Relaxed structures: TaPtS3Se

Biaxial strain was applied to a sheet of TaPtS3Se in its plane. Positive strain is tensile. Only the atoms relaxed in the strained cells.

A sheet of TaPtS3Se, relaxed in PBEsol (GPAW):
6
Lattice="5.8696 0 0 0 3.4191 0 0 0 16.2277" pbc="T T F"
S 0.901 1.71 6.513
Se 3.874 0 6.709
Ta 0.305 0 8.152
Pt 2.739 1.71 8.162
S 4.86 1.71 9.375
S 1.995 0 9.754

A sheet of TaPtS3Se, -2% biaxial strain in its plane, relaxed in PBEsol (GPAW):
6
Lattice="5.7531 0 0 0 3.3509 0 0 0 16.2277" pbc="T T F"
S 0.874 1.675 6.478
Se 3.804 0 6.666
Ta 0.304 0 8.144
Pt 2.683 1.675 8.168
S 4.768 1.675 9.412
S 1.949 0 9.795

A sheet of TaPtS3Se, -1% biaxial strain in its plane, relaxed in PBEsol (GPAW):
6
Lattice="5.8118 0 0 0 3.3851 0 0 0 16.2277" pbc="T T F"
S 0.887 1.693 6.494
Se 3.84 0 6.689
Ta 0.305 0 8.147
Pt 2.71 1.693 8.166
S 4.815 1.693 9.393
S 1.972 0 9.775

A sheet of TaPtS3Se, +1% biaxial strain in its plane, relaxed in PBEsol (GPAW):
6
Lattice="5.9292 0 0 0 3.4535 0 0 0 16.2277" pbc="T T F"
S 0.917 1.727 6.532
Se 3.909 0 6.729
Ta 0.302 0 8.155
Pt 2.769 1.727 8.159
S 4.908 1.727 9.357
S 2.017 0 9.732

A sheet of TaPtS3Se, +2% biaxial strain in its plane, relaxed in PBEsol (GPAW):
6
Lattice="5.988 0 0 0 3.4877 0 0 0 16.2277" pbc="T T F"
S 0.935 1.744 6.553
Se 3.943 0 6.748
Ta 0.299 0 8.16
Pt 2.801 1.744 8.155
S 4.953 1.744 9.339
S 2.039 0 9.71
